Pt3TeSe5 (P3m1)

The starting structure is that of PtSe2 (P-3m1), with 1/6 of the Se replaced by Te in one ordered arrangement.

How was it computed?
We optimised the atoms and lattice with plane-wave PBE+D3(BJ) in GPAW, keeping the symmetry. For comparison we relaxed it with optB86b-vdW (VASP).

Computing times, on virtual CPUs of a shared server
Method | k-points | One run
PBE+D3(BJ) (GPAW) | 10×10×3 | 1.9 min on 4 CPUs
optB86b-vdW (VASP) | 10×10×3 | not given
r2SCAN+rVV10 (VASP) | 10×10×3 | not given
One run is the wall time to compute the 9-atom cell from scratch, at fixed geometry with those k-points, plus any analysis of its bands, orbitals and charges, which differs between methods.

The density of states is a broadened average over interpolated bands, and can be 20% or more from the value at the Fermi level itself.

What does the calculation predict?
Formation energy (eV/atom): PBE+D3(BJ) gives −0.366, optB86b-vdW gives −0.365
Volume per atom (Å³): PBE+D3(BJ) gives 20.39, optB86b-vdW gives 21.23
Density of states at E_F (states/eV per atom): PBE+D3(BJ) gives 0.30, optB86b-vdW gives 0.30

It has no band gap in PBE+D3(BJ), and the states at the Fermi level are mainly Pt d and Se p.

Where are the atoms?
The crystal is trigonal (P3m1). Its primitive cell in extended XYZ format, in Å:
9
Lattice="1.912 -3.3117 0 -3.824 0 0 0 0 -14.4937" pbc="T T T"
Se 0 -2.208 -10.83
Se 0 -2.208 -6.106
Se -1.912 -1.104 -8.314
Se 0 -2.208 -1.41
Se -1.912 -1.104 -3.599
Te -1.912 -1.104 -13.176
Pt 0 0 -0.107
Pt 0 0 -9.579
Pt 0 0 -4.853